Relaxed structures: MnBi2Te4

Biaxial strain was applied to a sheet of MnBi2Te4 in its plane. Positive strain is tensile. Only the atoms relaxed in the strained cells.

A sheet of MnBi2Te4, +1% biaxial strain in its plane, spin-polarized, relaxed in PBE (VASP):
7
Lattice="4.3841 0 0 -2.1921 3.7968 0 0 0 23.797" pbc="T T F"
Te 0 0 6.506
Bi 2.192 1.266 8.229
Te 0 2.531 10.387
Mn 0 0 11.898
Te 2.192 1.266 13.41
Bi 0 2.531 15.568
Te 0 0 17.291

A sheet of MnBi2Te4, +2% biaxial strain in its plane, spin-polarized, relaxed in PBE (VASP):
7
Lattice="4.4275 0 0 -2.2138 3.8344 0 0 0 23.797" pbc="T T F"
Te 0 0 6.565
Bi 2.214 1.278 8.265
Te 0 2.556 10.403
Mn 0 0 11.898
Te 2.214 1.278 13.394
Bi 0 2.556 15.532
Te 0 0 17.232

A sheet of MnBi2Te4, +3% biaxial strain in its plane, spin-polarized, relaxed in PBE (VASP):
7
Lattice="4.4709 0 0 -2.2355 3.872 0 0 0 23.797" pbc="T T F"
Te 0 0 6.619
Bi 2.235 1.291 8.296
Te 0 2.581 10.418
Mn 0 0 11.898
Te 2.235 1.291 13.379
Bi 0 2.581 15.501
Te 0 0 17.178
